Relaxed structures: BiIn3O6

Biaxial strain was applied to BiIn3O6 in the (11-20) plane. Positive strain is tensile. The atoms and the rest of the lattice relaxed, so that the only stress is the imposed one.

BiIn3O6 (R3), relaxed in PBEsol (VASP):
{"group": "R3", "cell": {"a": 5.653, "c": 14.733}, "sites": [["Bi", "3a", 0, 0, 0.3651], ["In", "3a", 0, 0, 0.1458], ["In", "3a", 0, 0, 0.6422], ["In", "3a", 0, 0, 0.8563], ["O", "9b", 0.0061, 0.3045, 0.2472], ["O", "9b", 0.0341, 0.6315, 0.4163]]}

BiIn3O6 (R3), -2% biaxial strain in the (11-20) plane, relaxed in PBEsol (VASP):
10
Lattice="-4.1689 2.8781 2.8712 -0.3391 5.7691 -0.0117 -4.1758 2.8892 -2.8925" pbc="T T T"
O -5.181 6.604 -2.001
O -2.196 5.865 -1.299
O -5.153 3.644 -0.988
In -1.268 1.659 0.003
Bi -3.172 4.247 -0.006
In -5.578 7.388 -0.03
In -7.438 9.9 -0.036
O -3.649 7.729 0.827
O -6.306 5.76 1.153
O -3.478 4.886 2.211

BiIn3O6 (R3), -1% biaxial strain in the (11-20) plane, relaxed in PBEsol (VASP):
10
Lattice="-4.2133 2.9102 2.8489 -0.3426 5.8279 -0.0062 -4.2166 2.916 -2.8598" pbc="T T T"
O -5.231 6.668 -1.975
O -2.221 5.926 -1.267
O -5.209 3.68 -0.966
In -1.28 1.687 0.002
Bi -3.203 4.272 -0.003
In -5.635 7.474 -0.016
In -7.513 9.99 -0.018
O -3.688 7.814 0.826
O -6.365 5.815 1.137
O -3.517 4.944 2.195

BiIn3O6 (R3), +1% biaxial strain in the (11-20) plane, relaxed in PBEsol (VASP):
10
Lattice="-4.3018 2.9745 2.8039 -0.3495 5.9457 0.0056 -4.2984 2.9694 -2.7934" pbc="T T T"
O -5.331 6.796 -1.923
O -2.274 6.046 -1.202
O -5.319 3.753 -0.924
In -1.303 1.745 -0.002
Bi -3.267 4.323 0.002
In -5.747 7.646 0.015
In -7.663 10.17 0.017
O -3.768 7.986 0.825
O -6.483 5.926 1.108
O -3.594 5.058 2.164

BiIn3O6 (R3), +2% biaxial strain in the (11-20) plane, relaxed in PBEsol (VASP):
10
Lattice="-4.3462 3.0064 2.781 -0.353 6.0046 0.0111 -4.3392 2.9964 -2.7596" pbc="T T T"
O -5.38 6.86 -1.897
O -2.3 6.106 -1.171
O -5.373 3.79 -0.902
In -1.313 1.773 -0.004
Bi -3.3 4.349 0.004
In -5.802 7.732 0.03
In -7.738 10.259 0.035
O -3.809 8.073 0.825
O -6.543 5.981 1.095
O -3.633 5.113 2.147

BiIn3O6 (R3), +2% biaxial strain in the (11-20) plane, other dimensions held, relaxed in PBEsol (VASP):
10
Lattice="-4.3427 3.0014 2.8266 -0.353 6.0046 0 -4.3427 3.0014 -2.8266" pbc="T T T"
O -5.386 6.867 -1.951
O -2.309 6.108 -1.221
O -5.37 3.8 -0.937
In -1.314 1.76 -0.004
Bi -3.287 4.349 -0.004
In -5.808 7.728 0.005
In -7.732 10.262 0.003
O -3.808 8.066 0.827
O -6.547 5.984 1.111
O -3.632 5.111 2.17
